Relaxed structures: Y6Al2O

In Y6Al2O, every O atom was replaced by C or N. Each began in the structure of Y6Al2O, and the atoms and the lattice relaxed within its symmetry.

Y6Al2O (Fm-3m), relaxed in SCAN+rVV10 (VASP):
{"group": "Fm-3m", "cell": {"a": 9.536}, "sites": [["Al", "8c", 0.25, 0.25, 0.25], ["O", "4a", 0, 0, 0], ["Y", "24e", 0, 0, 0.2472]]}

Y6Al2C (Fm-3m), relaxed in SCAN+rVV10 (VASP):
{"group": "Fm-3m", "cell": {"a": 9.671}, "sites": [["Al", "8c", 0.25, 0.25, 0.25], ["C", "4a", 0, 0, 0], ["Y", "24e", 0, 0, 0.2462]]}

Y6Al2N (Fm-3m), relaxed in SCAN+rVV10 (VASP):
{"group": "Fm-3m", "cell": {"a": 9.572}, "sites": [["Al", "8c", 0.25, 0.25, 0.25], ["N", "4a", 0, 0, 0], ["Y", "24e", 0, 0, 0.2451]]}

Y6Al2C (Fm-3m), held on the lattice of Y6Al2O, relaxed in r2SCAN (VASP):
{"group": "Fm-3m", "cell": {"a": 9.565}, "sites": [["Al", "8c", 0.25, 0.25, 0.25], ["C", "4a", 0, 0, 0], ["Y", "24e", 0, 0, 0.247]]}

Y6Al2C (Fm-3m), held on the lattice of Y6Al2O, relaxed in PBEsol (VASP):
{"group": "Fm-3m", "cell": {"a": 9.45}, "sites": [["Al", "8c", 0.25, 0.25, 0.25], ["C", "4a", 0, 0, 0], ["Y", "24e", 0, 0, 0.2476]]}

Y6Al2C (Fm-3m), held on the lattice of Y6Al2O, relaxed in SCAN+rVV10 (VASP):
{"group": "Fm-3m", "cell": {"a": 9.536}, "sites": [["Al", "8c", 0.25, 0.25, 0.25], ["C", "4a", 0, 0, 0], ["Y", "24e", 0, 0, 0.2474]]}
